Relaxed structures: CrWN2

In CrWN2, one Cr atom in 8 was replaced by Co, Ni or Mo. All runs used one cell of 32 atoms, in which the atoms and the lattice relaxed.

Co substituting for Cr in CrWN2 (Cm), 1 in 8, spin-polarized, relaxed in PBEsol:
32
Lattice="0 -3.2994 -5.2732 -5.7408 4.9245 0.0155 5.7408 4.9245 0.0155" pbc="T T T"
Cr 0 1.609 -5.257
Cr -1.445 -0.779 -5.249
Cr 1.445 -0.779 -5.249
Cr -2.907 1.63 -5.242
Cr 2.907 1.63 -5.242
Cr -1.441 4.032 -5.249
Cr 1.441 4.032 -5.249
N -1.433 0.822 -3.952
N 1.433 0.822 -3.952
N -2.879 3.279 -3.957
N 0 3.27 -3.959
N 2.879 3.279 -3.957
N 0 -1.602 -3.95
N -1.448 5.726 -3.947
N 1.448 5.726 -3.947
W 0 -0.003 -2.593
W -4.316 2.449 -2.641
W 4.316 2.449 -2.641
W -1.441 2.461 -2.627
W 1.441 2.461 -2.627
W -2.873 4.919 -2.615
W 0 4.919 -2.639
W 2.873 4.919 -2.615
N -1.458 0.845 -1.293
N 1.458 0.845 -1.293
N -2.888 3.263 -1.287
N 0 3.279 -1.29
N 2.888 3.263 -1.287
N -1.434 5.716 -1.279
N 1.434 5.716 -1.279
N 0 8.151 -1.273
Co 0 -0.021 -0.059

Ni substituting for Cr in CrWN2 (Cm), 1 in 8, spin-polarized, relaxed in PBEsol:
32
Lattice="0 -3.3068 -5.2773 -5.7487 4.9313 0.0182 5.7487 4.9313 0.0182" pbc="T T T"
Cr -1.436 -0.771 -5.252
Cr 1.436 -0.771 -5.252
Cr -2.913 1.656 -5.245
Cr 2.913 1.656 -5.245
Ni 0 6.193 -5.219
N -2.881 3.291 -3.958
N 0 3.283 -3.956
N 2.881 3.291 -3.958
N 0 -1.547 -3.934
N -1.425 0.829 -3.949
N 1.425 0.829 -3.949
N -1.485 5.744 -3.942
N 1.485 5.744 -3.942
W -4.321 2.463 -2.656
W 4.321 2.463 -2.656
W 0 0.02 -2.554
W -1.447 2.475 -2.63
W 1.447 2.475 -2.63
W -2.878 4.939 -2.615
W 0 4.937 -2.647
W 2.878 4.939 -2.615
N -1.478 0.867 -1.304
N 1.478 0.867 -1.304
N -2.891 3.274 -1.29
N 0 3.3 -1.288
N 2.891 3.274 -1.29
N -1.435 5.731 -1.282
N 1.435 5.731 -1.282
N 0 8.132 -1.296
Cr 0 4.92 0.011
Cr -1.448 7.32 0.015
Cr 1.448 7.32 0.015

Mo substituting for Cr in CrWN2 (Cm), 1 in 8, spin-polarized, relaxed in PBEsol:
32
Lattice="0 -3.2896 -5.3368 -5.7146 4.9186 0.0099 5.7146 4.9186 0.0099" pbc="T T T"
Cr -2.949 1.642 -5.317
Cr 2.949 1.642 -5.317
Cr 0 1.66 -5.295
Cr -1.387 4.163 -5.303
Cr 1.387 4.163 -5.303
Mo 0 6.518 -5.315
N 0 -1.635 -3.997
N -1.453 0.815 -4.046
N 1.453 0.815 -4.046
N -2.868 3.266 -4.012
N 0 3.293 -3.998
N 2.868 3.266 -4.012
N -1.442 5.702 -3.945
N 1.442 5.702 -3.945
W 0 -0.002 -2.73
W -1.433 2.461 -2.682
W 1.433 2.461 -2.682
W -2.862 4.902 -2.656
W 2.862 4.902 -2.656
W -4.278 2.449 -2.646
W 4.278 2.449 -2.646
W 0 4.901 -2.603
N -1.421 0.822 -1.378
N 1.421 0.822 -1.378
N 0 3.24 -1.307
N -2.869 3.268 -1.311
N 2.869 3.268 -1.311
N -1.45 5.729 -1.275
N 1.45 5.729 -1.275
N 0 8.169 -1.339
Cr -1.44 2.44 0.005
Cr 1.44 2.44 0.005
